Relaxed structures: Pb4SnSe3Te2

In Pb4SnSe3Te2, every Sn atom was replaced by Ge or Hg. Each began in the structure of Pb4SnSe3Te2, and the atoms and the lattice relaxed within its symmetry.

Pb4SnSe3Te2 (R3m), relaxed in HSE06 (our DFT code):
{"group": "R3m", "cell": {"a": 4.435, "c": 54.603}, "sites": [["Pb", "3a", 0, 0, 0.2041], ["Pb", "3a", 0, 0, 0.3932], ["Pb", "3a", 0, 0, 0.6015], ["Pb", "3a", 0, 0, 0.7987], ["Se", "3a", 0, 0, 0.3026], ["Se", "3a", 0, 0, 0.6967], ["Se", "3a", 0, 0, 0.9048], ["Sn", "3a", 0, 0, 0.9975], ["Te", "3a", 0, 0, 0.0978], ["Te", "3a", 0, 0, 0.5031]]}

Pb4SnSe3Te2 (R3m), relaxed in optB88-vdW (CP2K):
{"group": "R3m", "cell": {"a": 4.502, "c": 55.831}, "sites": [["Pb", "3a", 0, 0, 0.2017], ["Pb", "3a", 0, 0, 0.3993], ["Pb", "3a", 0, 0, 0.6072], ["Pb", "3a", 0, 0, 0.7963], ["Se", "3a", 0, 0, 0.0948], ["Se", "3a", 0, 0, 0.3026], ["Se", "3a", 0, 0, 0.6972], ["Sn", "3a", 0, 0, 0.003], ["Te", "3a", 0, 0, 0.4963], ["Te", "3a", 0, 0, 0.9016]]}

Pb4GeSe3Te2 (R3m), unstable to distortion according to a learned potential, relaxed in PBEsol (our DFT code):
{"group": "R3m", "cell": {"a": 4.325, "c": 53.321}, "sites": [["Ge", "3a", 0, 0, 0.9983], ["Pb", "3a", 0, 0, 0.2063], ["Pb", "3a", 0, 0, 0.3912], ["Pb", "3a", 0, 0, 0.6053], ["Pb", "3a", 0, 0, 0.7988], ["Se", "3a", 0, 0, 0.305], ["Se", "3a", 0, 0, 0.6919], ["Se", "3a", 0, 0, 0.9056], ["Te", "3a", 0, 0, 0.0951], ["Te", "3a", 0, 0, 0.5025]]}

Pb4GeSe3Te2 (R3m), unstable to distortion according to a learned potential, relaxed in r2SCAN (our DFT code):
{"group": "R3m", "cell": {"a": 4.386, "c": 53.986}, "sites": [["Ge", "3a", 0, 0, 0.9983], ["Pb", "3a", 0, 0, 0.2061], ["Pb", "3a", 0, 0, 0.3914], ["Pb", "3a", 0, 0, 0.605], ["Pb", "3a", 0, 0, 0.7988], ["Se", "3a", 0, 0, 0.3047], ["Se", "3a", 0, 0, 0.6923], ["Se", "3a", 0, 0, 0.9055], ["Te", "3a", 0, 0, 0.0953], ["Te", "3a", 0, 0, 0.5025]]}

Pb4HgSe3Te2 (R3m), unstable to distortion according to a learned potential, relaxed in PBEsol (our DFT code):
{"group": "R3m", "cell": {"a": 4.366, "c": 52.742}, "sites": [["Hg", "3a", 0, 0, 0.9984], ["Pb", "3a", 0, 0, 0.2064], ["Pb", "3a", 0, 0, 0.3916], ["Pb", "3a", 0, 0, 0.605], ["Pb", "3a", 0, 0, 0.7989], ["Se", "3a", 0, 0, 0.304], ["Se", "3a", 0, 0, 0.6927], ["Se", "3a", 0, 0, 0.9053], ["Te", "3a", 0, 0, 0.0953], ["Te", "3a", 0, 0, 0.5024]]}

Pb4HgSe3Te2 (R3m), unstable to distortion according to a learned potential, relaxed in r2SCAN (our DFT code):
{"group": "R3m", "cell": {"a": 4.421, "c": 53.515}, "sites": [["Hg", "3a", 0, 0, 0.9987], ["Pb", "3a", 0, 0, 0.2064], ["Pb", "3a", 0, 0, 0.3919], ["Pb", "3a", 0, 0, 0.605], ["Pb", "3a", 0, 0, 0.7991], ["Se", "3a", 0, 0, 0.3035], ["Se", "3a", 0, 0, 0.6929], ["Se", "3a", 0, 0, 0.905], ["Te", "3a", 0, 0, 0.0953], ["Te", "3a", 0, 0, 0.5023]]}

Pb4HgSe3Te2 (R3m), unstable to distortion according to a learned potential, relaxed in optB88-vdW (CP2K):
{"group": "R3m", "cell": {"a": 4.481, "c": 54.813}, "sites": [["Hg", "3a", 0, 0, 0.9993], ["Pb", "3a", 0, 0, 0.1996], ["Pb", "3a", 0, 0, 0.3939], ["Pb", "3a", 0, 0, 0.6067], ["Pb", "3a", 0, 0, 0.7924], ["Se", "3a", 0, 0, 0.0966], ["Se", "3a", 0, 0, 0.3086], ["Se", "3a", 0, 0, 0.6979], ["Te", "3a", 0, 0, 0.499], ["Te", "3a", 0, 0, 0.9059]]}

Pb4GeSe3Te2 (R3m), held on the lattice of Pb4SnSe3Te2, relaxed in HSE06 (our DFT code):
{"group": "R3m", "cell": {"a": 4.436, "c": 54.653}, "sites": [["Ge", "3a", 0, 0, 0.9966], ["Pb", "3a", 0, 0, 0.2038], ["Pb", "3a", 0, 0, 0.39], ["Pb", "3a", 0, 0, 0.6027], ["Pb", "3a", 0, 0, 0.7969], ["Se", "3a", 0, 0, 0.3068], ["Se", "3a", 0, 0, 0.6949], ["Se", "3a", 0, 0, 0.9072], ["Te", "3a", 0, 0, 0.0972], ["Te", "3a", 0, 0, 0.5039]]}

Pb4GeSe3Te2 (R3m), held on the lattice of Pb4SnSe3Te2, relaxed in PBEsol (our DFT code):
{"group": "R3m", "cell": {"a": 4.388, "c": 53.757}, "sites": [["Ge", "3a", 0, 0, 0.9983], ["Pb", "3a", 0, 0, 0.2062], ["Pb", "3a", 0, 0, 0.3913], ["Pb", "3a", 0, 0, 0.6051], ["Pb", "3a", 0, 0, 0.7987], ["Se", "3a", 0, 0, 0.3049], ["Se", "3a", 0, 0, 0.6922], ["Se", "3a", 0, 0, 0.9055], ["Te", "3a", 0, 0, 0.0953], ["Te", "3a", 0, 0, 0.5025]]}

Pb4GeSe3Te2 (R3m), held on the lattice of Pb4SnSe3Te2, relaxed in r2SCAN (our DFT code):
{"group": "R3m", "cell": {"a": 4.446, "c": 54.466}, "sites": [["Ge", "3a", 0, 0, 0.0034], ["Pb", "3a", 0, 0, 0.2029], ["Pb", "3a", 0, 0, 0.3969], ["Pb", "3a", 0, 0, 0.6101], ["Pb", "3a", 0, 0, 0.7957], ["Se", "3a", 0, 0, 0.0928], ["Se", "3a", 0, 0, 0.3056], ["Se", "3a", 0, 0, 0.6935], ["Te", "3a", 0, 0, 0.4961], ["Te", "3a", 0, 0, 0.9031]]}
